Relaxed structures: Ta2W9Mo

Biaxial strain was applied to Ta2W9Mo in the (11-20) plane. Positive strain is tensile. Indices refer to the conventional cell of the ordered crystal (P-3m1). On the cubic axes of the simpler crystal in which Mo and Ta aren't told apart, (11-20) is of the type {110}. The atoms and the rest of the lattice relaxed, so that the only stress is the imposed one.

Ta2W9Mo (P-3m1), relaxed in PBEsol (GPAW):
{"group": "P-3m1", "cell": {"a": 4.476, "c": 11.013}, "sites": [["Mo", "1b", 0, 0, 0.5], ["Ta", "2d", "1/3", "2/3", 0.168], ["W", "1a", 0, 0, 0], ["W", "2c", 0, 0, 0.2535], ["W", "2d", "1/3", "2/3", 0.4191], ["W", "2d", "1/3", "2/3", 0.6658], ["W", "2d", "1/3", "2/3", 0.9158]]}

Ta2W9Mo (P-3m1), -1.6% biaxial strain in the (11-20) plane, relaxed in r2SCAN (VASP):
{"group": "C2/m", "cell": {"a": 7.675, "b": 4.566, "c": 10.901, "beta": 90.0}, "sites": [["Mo", "2c", 0, 0, 0.5], ["Ta", "4i", 0.1669, 0.5, 0.832], ["W", "2a", 0, 0, 0], ["W", "4i", 0.0004, 0, 0.7467], ["W", "4i", 0.1664, 0.5, 0.3337], ["W", "4i", 0.1669, 0.5, 0.0842], ["W", "4i", 0.1669, 0.5, 0.5809]]}

Ta2W9Mo (P-3m1), -1.6% biaxial strain in the (11-20) plane, relaxed in PBEsol (GPAW):
{"group": "C2/m", "cell": {"a": 7.628, "b": 4.538, "c": 10.837, "beta": 90.0}, "sites": [["Mo", "2c", 0, 0, 0.5], ["Ta", "4i", 0.1669, 0.5, 0.8321], ["W", "2a", 0, 0, 0], ["W", "4i", 0.0004, 0, 0.7467], ["W", "4i", 0.1664, 0.5, 0.334], ["W", "4i", 0.1669, 0.5, 0.0841], ["W", "4i", 0.1669, 0.5, 0.581]]}

Ta2W9Mo (P-3m1), -0.8% biaxial strain in the (11-20) plane, relaxed in r2SCAN (VASP):
{"group": "C2/m", "cell": {"a": 7.737, "b": 4.535, "c": 10.989, "beta": 90.0}, "sites": [["Mo", "2c", 0, 0, 0.5], ["Ta", "4i", 0.1668, 0.5, 0.832], ["W", "2a", 0, 0, 0], ["W", "4i", 0.0003, 0, 0.7465], ["W", "4i", 0.1665, 0.5, 0.3338], ["W", "4i", 0.1668, 0.5, 0.5809], ["W", "4i", 0.1668, 0.5, 0.0842]]}

Ta2W9Mo (P-3m1), -0.8% biaxial strain in the (11-20) plane, relaxed in PBEsol (GPAW):
{"group": "C2/m", "cell": {"a": 7.69, "b": 4.507, "c": 10.925, "beta": 90.0}, "sites": [["Mo", "2c", 0, 0, 0.5], ["Ta", "4i", 0.1668, 0.5, 0.832], ["W", "2a", 0, 0, 0], ["W", "4i", 0.0002, 0, 0.7466], ["W", "4i", 0.1665, 0.5, 0.3341], ["W", "4i", 0.1668, 0.5, 0.581], ["W", "4i", 0.1668, 0.5, 0.0842]]}

Ta2W9Mo (P-3m1), +0.8% biaxial strain in the (11-20) plane, relaxed in r2SCAN (VASP):
{"group": "C2/m", "cell": {"a": 7.862, "b": 4.472, "c": 11.167, "beta": 90.0}, "sites": [["Mo", "2c", 0, 0, 0.5], ["Ta", "4i", 0.1665, 0.5, 0.8319], ["W", "2a", 0, 0, 0], ["W", "4i", 0.0003, 0, 0.2537], ["W", "4i", 0.1665, 0.5, 0.0842], ["W", "4i", 0.1665, 0.5, 0.5809], ["W", "4i", 0.1668, 0.5, 0.3341]]}

Ta2W9Mo (P-3m1), +0.8% biaxial strain in the (11-20) plane, relaxed in PBEsol (GPAW):
{"group": "C2/m", "cell": {"a": 7.814, "b": 4.446, "c": 11.101, "beta": 90.0}, "sites": [["Mo", "2c", 0, 0, 0.5], ["Ta", "4i", 0.1665, 0.5, 0.8319], ["W", "2a", 0, 0, 0], ["W", "4i", 0.0003, 0, 0.2536], ["W", "4i", 0.1665, 0.5, 0.0842], ["W", "4i", 0.1665, 0.5, 0.5809], ["W", "4i", 0.1668, 0.5, 0.3343]]}

Ta2W9Mo (P-3m1), +1.6% biaxial strain in the (11-20) plane, relaxed in r2SCAN (VASP):
{"group": "C2/m", "cell": {"a": 7.924, "b": 4.443, "c": 11.255, "beta": 90.0}, "sites": [["Mo", "2c", 0, 0, 0.5], ["Ta", "4i", 0.1664, 0.5, 0.8318], ["W", "2a", 0, 0, 0], ["W", "4i", 0.0006, 0, 0.2539], ["W", "4i", 0.1663, 0.5, 0.0841], ["W", "4i", 0.1664, 0.5, 0.5808], ["W", "4i", 0.167, 0.5, 0.3342]]}

Ta2W9Mo (P-3m1), +1.6% biaxial strain in the (11-20) plane, relaxed in PBEsol (GPAW):
{"group": "C2/m", "cell": {"a": 7.876, "b": 4.417, "c": 11.189, "beta": 90.0}, "sites": [["Mo", "2c", 0, 0, 0.5], ["Ta", "4i", 0.1664, 0.5, 0.8319], ["W", "2a", 0, 0, 0], ["W", "4i", 0.0005, 0, 0.2538], ["W", "4i", 0.1664, 0.5, 0.0841], ["W", "4i", 0.1664, 0.5, 0.5808], ["W", "4i", 0.167, 0.5, 0.3344]]}

Ta2W9Mo (P-3m1), +1.6% biaxial strain in the (11-20) plane, other dimensions held, relaxed in r2SCAN (VASP):
{"group": "C2/m", "cell": {"a": 7.924, "b": 4.503, "c": 11.255, "beta": 90.0}, "sites": [["Mo", "2c", 0, 0, 0.5], ["Ta", "4i", 0.1665, 0.5, 0.8318], ["W", "2a", 0, 0, 0], ["W", "4i", 0.0003, 0, 0.2539], ["W", "4i", 0.1665, 0.5, 0.0842], ["W", "4i", 0.1665, 0.5, 0.5808], ["W", "4i", 0.1669, 0.5, 0.3342]]}

Ta2W9Mo (P-3m1), +1.6% biaxial strain in the (11-20) plane, other dimensions held, relaxed in PBEsol (GPAW):
{"group": "C2/m", "cell": {"a": 7.876, "b": 4.476, "c": 11.189, "beta": 90.0}, "sites": [["Mo", "2c", 0, 0, 0.5], ["Ta", "4i", 0.1665, 0.5, 0.8318], ["W", "2a", 0, 0, 0], ["W", "4i", 0.0003, 0, 0.2538], ["W", "4i", 0.1665, 0.5, 0.0842], ["W", "4i", 0.1665, 0.5, 0.5808], ["W", "4i", 0.1669, 0.5, 0.3344]]}
